Relaxed structures: KLiTa2O6

Hydrostatic pressure was applied to KLiTa2O6. The atoms and the lattice relaxed at each pressure.

KLiTa2O6 (R32), at 2 GPa, relaxed in PBEsol:
{"group": "R32", "cell": {"a": 5.458, "c": 13.7}, "sites": [["K", "3b", 0, 0, 0.5], ["Li", "3a", 0, 0, 0], ["O", "9d", 0, 0.588, 0], ["O", "9e", 0, 0.4648, 0.5], ["Ta", "6c", 0, 0, 0.2512]]}

KLiTa2O6 (R32), at 4 GPa, relaxed in PBEsol:
{"group": "R32", "cell": {"a": 5.428, "c": 13.66}, "sites": [["K", "3b", 0, 0, 0.5], ["Li", "3a", 0, 0, 0], ["O", "9d", 0, 0.5938, 0], ["O", "9e", 0, 0.4631, 0.5], ["Ta", "6c", 0, 0, 0.2514]]}

KLiTa2O6 (R32), at 8 GPa, relaxed in PBEsol:
{"group": "R32", "cell": {"a": 5.377, "c": 13.58}, "sites": [["K", "3b", 0, 0, 0.5], ["Li", "3a", 0, 0, 0], ["O", "9d", 0, 0.6031, 0], ["O", "9e", 0, 0.4603, 0.5], ["Ta", "6c", 0, 0, 0.2519]]}
